Relaxed structures: TiVCrMn

One point defect at a time was put into TiVCrMn: Ti vacancy; Cr-on-V antisite. The perfect cell has 32 atoms. Its lattice was held, and the atoms relaxed.

A neutral Ti vacancy in TiVCrMn (F-43m), 32-atom cell, relaxed in r2SCAN (VASP):
{"group": "F-43m", "cell": {"a": 11.712}, "sites": [["Cr", "16e", 0.1165, 0.1165, 0.1165], ["Cr", "16e", 0.1262, 0.1262, 0.6262], ["Mn", "16e", 0.1222, 0.1222, 0.8778], ["Mn", "16e", 0.1272, 0.1272, 0.3728], ["Ti", "4b", 0, 0, 0.5], ["Ti", "24g", 0.0012, 0.25, 0.25], ["V", "4c", 0.25, 0.25, 0.25], ["V", "4d", 0.25, 0.25, 0.75], ["V", "24f", 0, 0, 0.2499]]}

A neutral Ti vacancy in TiVCrMn (F-43m), 32-atom cell, relaxed in PBEsol (VASP):
{"group": "F-43m", "cell": {"a": 11.623}, "sites": [["Cr", "16e", 0.1166, 0.1166, 0.1166], ["Cr", "16e", 0.1259, 0.1259, 0.6259], ["Mn", "16e", 0.1232, 0.1232, 0.8768], ["Mn", "16e", 0.127, 0.127, 0.373], ["Ti", "4b", 0, 0, 0.5], ["Ti", "24g", 0.0011, 0.25, 0.25], ["V", "4c", 0.25, 0.25, 0.25], ["V", "4d", 0.25, 0.25, 0.75], ["V", "24f", 0, 0, 0.2492]]}

A neutral Cr-on-V antisite in TiVCrMn (F-43m), 32-atom cell, relaxed in r2SCAN (VASP):
{"group": "F-43m", "cell": {"a": 11.712}, "sites": [["Cr", "4d", 0.25, 0.25, 0.75], ["Cr", "16e", 0.1247, 0.1247, 0.1247], ["Cr", "16e", 0.1269, 0.1269, 0.6269], ["Mn", "16e", 0.1246, 0.1246, 0.3754], ["Mn", "16e", 0.1259, 0.1259, 0.8741], ["Ti", "4a", 0, 0, 0], ["Ti", "4b", 0, 0, 0.5], ["Ti", "24g", 0.0001, 0.25, 0.25], ["V", "4c", 0.25, 0.25, 0.25], ["V", "24f", 0, 0, 0.25]]}

A neutral Cr-on-V antisite in TiVCrMn (F-43m), 32-atom cell, relaxed in PBEsol (VASP):
{"group": "F-43m", "cell": {"a": 11.623}, "sites": [["Cr", "4d", 0.25, 0.25, 0.75], ["Cr", "16e", 0.1248, 0.1248, 0.1248], ["Cr", "16e", 0.1265, 0.1265, 0.6265], ["Mn", "16e", 0.1247, 0.1247, 0.3753], ["Mn", "16e", 0.1257, 0.1257, 0.8743], ["Ti", "4a", 0, 0, 0], ["Ti", "4b", 0, 0, 0.5], ["Ti", "24g", 0.0002, 0.25, 0.75], ["V", "4c", 0.25, 0.25, 0.25], ["V", "24f", 0, 0, 0.25]]}
